Relaxed structures: KCo2In9

In KCo2In9, a fraction x of the Co atoms was replaced by Ni. Every composition used one cell of 12 atoms with 2 of these sites, and the atoms and the lattice relaxed.

KCo2In9 (P6/mmm), relaxed in r2SCAN+rVV10 (VASP):
{"group": "P6/mmm", "cell": {"a": 8.722, "c": 4.208}, "sites": [["Co", "2c", "1/3", "2/3", 0], ["In", "3f", 0, 0.5, 0], ["In", "6m", 0.2094, 0.4189, 0.5], ["K", "1a", 0, 0, 0]]}

KCo2In9 (P6/mmm), relaxed in LDA (CP2K):
{"group": "P6/mmm", "cell": {"a": 8.629, "c": 4.143}, "sites": [["Co", "2c", "1/3", "2/3", 0], ["In", "3f", 0, 0.5, 0], ["In", "6m", 0.209, 0.418, 0.5], ["K", "1a", 0, 0, 0]]}

KCoNiIn9 (P-6m2), relaxed in PBE (VASP):
{"group": "P-6m2", "cell": {"a": 8.843, "c": 4.368}, "sites": [["Co", "1c", "1/3", "2/3", 0], ["In", "3j", 0.0006, 0.5003, 0], ["In", "3k", 0.211, 0.422, 0.5], ["In", "3k", 0.4155, 0.2078, 0.5], ["K", "1a", 0, 0, 0], ["Ni", "1e", "2/3", "1/3", 0]]}

KCoNiIn9 (P-6m2), relaxed in r2SCAN+rVV10 (VASP):
{"group": "P-6m2", "cell": {"a": 8.66, "c": 4.299}, "sites": [["Co", "1c", "1/3", "2/3", 0], ["In", "3j", 0.0005, 0.5002, 0], ["In", "3k", 0.2105, 0.421, 0.5], ["In", "3k", 0.4151, 0.2075, 0.5], ["K", "1a", 0, 0, 0], ["Ni", "1e", "2/3", "1/3", 0]]}

KCoNiIn9 (P-6m2), relaxed in LDA (CP2K):
{"group": "P-6m2", "cell": {"a": 8.579, "c": 4.22}, "sites": [["Co", "1c", "1/3", "2/3", 0], ["In", "3j", 0, 0.5, 0], ["In", "3k", 0.2099, 0.4198, 0.5], ["In", "3k", 0.4132, 0.2066, 0.5], ["K", "1a", 0, 0, 0], ["Ni", "1e", "2/3", "1/3", 0]]}

KNi2In9 (P6/mmm), relaxed in PBE (VASP):
{"group": "P6/mmm", "cell": {"a": 8.875, "c": 4.408}, "sites": [["In", "3f", 0, 0.5, 0], ["In", "6m", 0.2091, 0.4182, 0.5], ["K", "1a", 0, 0, 0], ["Ni", "2c", "1/3", "2/3", 0]]}

KNi2In9 (P6/mmm), relaxed in r2SCAN+rVV10 (VASP):
{"group": "P6/mmm", "cell": {"a": 8.699, "c": 4.321}, "sites": [["In", "3f", 0, 0.5, 0], ["In", "6m", 0.2085, 0.417, 0.5], ["K", "1a", 0, 0, 0], ["Ni", "2c", "1/3", "2/3", 0]]}

KNi2In9 (P6/mmm), relaxed in LDA (CP2K):
{"group": "P6/mmm", "cell": {"a": 8.599, "c": 4.256}, "sites": [["In", "3f", 0, 0.5, 0], ["In", "6m", 0.208, 0.416, 0.5], ["K", "1a", 0, 0, 0], ["Ni", "2c", "1/3", "2/3", 0]]}
